Relaxed structures: MoReSn2S8

One point defect at a time was put into MoReSn2S8: S vacancy (site 1 of 8); S vacancy (site 2 of 8). The perfect cell has 36 atoms. Its lattice was held, and the atoms relaxed.

A neutral S vacancy (site 1 of 8) in MoReSn2S8 (P3m1), 36-atom cell, relaxed in PBE+D3(BJ) (VASP):
{"group": "P31m", "cell": {"a": 5.875, "c": 23.586}, "sites": [["Mo", "1a", 0, 0, 0.6272], ["Mo", "2b", "1/3", "2/3", 0.6268], ["Re", "3c", 0, 0.6671, 0.8754], ["S", "1a", 0, 0, 0.4432], ["S", "1a", 0, 0, 0.8154], ["S", "1a", 0, 0, 0.9359], ["S", "2b", "1/3", "2/3", 0.2968], ["S", "2b", "1/3", "2/3", 0.4414], ["S", "2b", "1/3", "2/3", 0.8153], ["S", "2b", "1/3", "2/3", 0.9354], ["S", "3c", 0, 0.6519, 0.0561], ["S", "3c", 0, 0.6662, 0.6901], ["S", "3c", 0, 0.668, 0.5636], ["S", "3c", 0, 0.6822, 0.1961], ["Sn", "1a", 0, 0, 0.1193], ["Sn", "2b", "1/3", "2/3", 0.1292], ["Sn", "3c", 0, 0.6675, 0.3728]]}

A neutral S vacancy (site 2 of 8) in MoReSn2S8 (P3m1), 36-atom cell, relaxed in PBE+D3(BJ) (VASP):
{"group": "P31m", "cell": {"a": 5.875, "c": 23.586}, "sites": [["Mo", "3c", 0, 0.3334, 0.627], ["Re", "1a", 0, 0, 0.8744], ["Re", "2b", "1/3", "2/3", 0.8752], ["S", "1a", 0, 0, 0.0468], ["S", "1a", 0, 0, 0.5635], ["S", "1a", 0, 0, 0.6901], ["S", "2b", "1/3", "2/3", 0.0571], ["S", "2b", "1/3", "2/3", 0.198], ["S", "2b", "1/3", "2/3", 0.5638], ["S", "2b", "1/3", "2/3", 0.6902], ["S", "3c", 0, 0.3204, 0.3036], ["S", "3c", 0, 0.3313, 0.9355], ["S", "3c", 0, 0.3345, 0.815], ["S", "3c", 0, 0.3449, 0.4431], ["Sn", "1a", 0, 0, 0.3787], ["Sn", "2b", "1/3", "2/3", 0.3709], ["Sn", "3c", 0, 0.3188, 0.1241]]}
